Tetragonal SnZrTi2O8 from first principles

This crystal was built from HfZrTi2O8 (P-4m2; itself made from HfO2 by substitution) by replacing Hf by Sn.

PBEsol: plane-wave DFT (VASP), gave the structure
MACE-MPA-0: machine-learned potential, relaxed for itself
r2SCAN: meta-GGA DFT (VASP), at the PBEsol geometry

Computing times, on virtual CPUs of a shared server
Method | k-points | One run
PBEsol (VASP) | 9×9×3 | 3.8 min on 1 CPU
r2SCAN (VASP) | 9×9×3 | 4.2 min on 2 CPUs
MACE-MPA-0 | n/a | under 1 s on 1 CPU
One run is the wall time to compute the 12-atom cell from scratch, at fixed geometry with those k-points, plus any analysis of its bands, orbitals and charges, which differs between methods.

A machine-learned potential finds that this structure, once disturbed, distorts and gains at least 96 meV per atom.

The crystal is tetragonal (P-4m2). Its primitive cell in extended XYZ format, in Å:
12
Lattice="3.47 0 0 0 3.47 0 0 0 10.4346" pbc="T T T"
O 0 1.735 3.459
O 1.735 0 4.207
O 1.735 0 1.717
O 0 1.735 1.005
O 0 1.735 8.718
O 1.735 0 9.429
O 1.735 0 6.976
O 0 1.735 6.228
Ti 1.735 1.735 2.588
Ti 1.735 1.735 7.847
Zr 0 0 0
Sn 0 0 5.217

Zr has 8 O at 2.01 to 2.44 Å; Ti has 8 O at 1.94 to 2.37 Å; Sn has 8 O at 2.01 to 2.47 Å.

Method | Band gap (eV) | Formation energy (eV/atom) | Volume per atom (Å³) | Harmonic-mean electron mass (m_e)
PBEsol | 2.50 | −2.788 | 10.47 | 1.163
MACE-MPA-0 | n/a | −2.769 | 11.12 | n/a
r2SCAN | 2.93 | n/a | n/a | n/a

In PBEsol the gap is nearly direct; the valence edge is mainly O p; the conduction edge is mainly Ti d.

At 0 K, MACE-MPA-0 finds it unstable, with imaginary vibration at the zone centre (down to 138i cm⁻¹).